Monoclinic Ru2NiPtGeSi3 from first principles

This crystal was built from Ir2Pt2GeSi3 (Pm; itself made from PtSi by substitution) by replacing Ir by Ru, then making a 1 + 1 superlattice of Pt and Ni (100) planes (on the ordered crystal's own axes).

The geometry is from PBE (VASP, 500 eV cutoff) under symmetry constraints. Single-point runs followed with rSCAN (GPAW). Values from the machine-learned potential MACE-MPA-0 follow a separate relaxation.

Computing times, on virtual CPUs of a shared server
Method | k-points | One run
PBE (VASP) | 11×6×5 | not given
rSCAN (GPAW) | 11×6×5 | 5.2 min on 8 CPUs
MACE-MPA-0 | n/a | under 1 s on 1 CPU
One run is the wall time to compute the 8-atom cell from scratch, at fixed geometry with those k-points, plus any analysis of its bands, orbitals and charges, which differs between methods.

The density of states is a broadened average over interpolated bands, and can be 20% or more from the value at the Fermi level itself. The properties listed below are for a state with no moment on Ni.

Property | PBE | MACE-MPA-0 | rSCAN
Formation energy (eV/atom) | −0.533 | −0.527 | n/a
Volume per atom (Å³) | 14.08 | 14.12 | n/a
Bulk modulus (GPa) | n/a | 170 | n/a
Density of states within 0.4 eV of E_F (states/eV per atom) | 0.30 | n/a | 0.25

It has no band gap in PBE.

At 0 K, MACE-MPA-0 finds no imaginary vibration in a supercell of 16 atoms.

{"space_group": "Pm (No. 6)", "abc_angstrom": [5.671, 3.143, 6.319], "angles": [90, 90.77, 90], "sites": [["Si", "1a", 0.3119, 0, 0.0633], ["Si", "1b", 0.6727, 0.5, 0.9411], ["Si", "1a", 0.8107, 0, 0.4346], ["Ge", "1b", 0.1954, 0.5, 0.5575], ["Ru", "1b", 0.5109, 0.5, 0.301], ["Ru", "1b", 0.0038, 0.5, 0.1942], ["Ni", "1a", 0.5071, 0, 0.7036], ["Pt", "1a", 0.9874, 0, 0.8047]]}